Na2ScBiS4 (P2/m)

Na2ScBiS4 was built from Na2ScSbSe4 (P2/m) by replacing Se by S, then replacing Sb by Bi.

r2SCAN: meta-GGA DFT (our DFT code), gave the structure
HSE06: hybrid DFT (our DFT code), relaxed for itself
PBEsol: plane-wave DFT (our DFT code), relaxed for itself
MACE-MPA-0: machine-learned potential, relaxed for itself

Computing times, on virtual CPUs of a shared AMD EPYC server
Method | k-points | One run
r2SCAN (our DFT code) | 4×7×4 | 45 s on 1 CPU
PBEsol (our DFT code) | 4×7×4 | 26 s on 1 CPU
r2SCAN+D3(BJ)-ATM (our DFT code) | 4×7×4 | 24 s on 1 CPU
RS-DDH (VASP) | 2×4×2 | not given
HSE06 (our DFT code) | 3×4×3 | 62 s on 1 CPU
MACE-MPA-0 | n/a | under 1 s on 1 CPU
One run is the wall time to compute the 8-atom cell from scratch, at fixed geometry with those k-points, plus any analysis of its bands, orbitals and charges, which differs between methods. One run of RS-DDH (VASP) leaves out the run for its permittivity. Semilocal runs correct the energies, forces and stresses of HSE06 (our DFT code) for a coarse k-mesh, and a single run's time leaves them out.

Spin-orbit coupling is left out of the properties listed below, though the crystal holds Bi. The formation energy's elemental references include the S8 molecule. The HSE06 k-mesh is coarse, which can put its gap about 0.05 eV off.

The crystal is monoclinic (P2/m). Its primitive cell in POSCAR format:
Na2ScBiS4
1.0
6.8342 0 -0.0029
0 3.8981 0
-2.2372 0 6.6289
Na Sc S Bi
2 1 4 1
Direct
0 0 0
0.5 0.5 0
0 0.5 0.5
0.2243 0 0.7202
0.7757 0 0.2798
0.2366 0.5 0.269
0.7634 0.5 0.731
0.5 0 0.5

Na has 6 S at 2.83 to 2.99 Å; Sc has 6 S at 2.63 to 2.65 Å; Bi has 6 S at 2.79 Å.

Band gap (eV): r2SCAN gives 2.07, HSE06 gives 2.70, PBEsol gives 1.74
Formation energy (eV/atom): r2SCAN gives −1.453, HSE06 gives −1.360, PBEsol gives −1.276, MACE-MPA-0 gives −1.244
Volume per atom (Å³): r2SCAN gives 22.07, HSE06 gives 22.09, PBEsol gives 21.64, MACE-MPA-0 gives 22.63
Mean static permittivity: r2SCAN gives 21.6, PBEsol gives 21.5
Bulk modulus (GPa): HSE06 gives 49, PBEsol gives 49, MACE-MPA-0 gives 44
Harmonic-mean electron mass (m_e): HSE06 gives 0.848

In r2SCAN the gap is indirect; the valence edge is mainly S p; the conduction edge is mainly Sc d.

At 0 K, r2SCAN finds no imaginary vibration at the zone centre.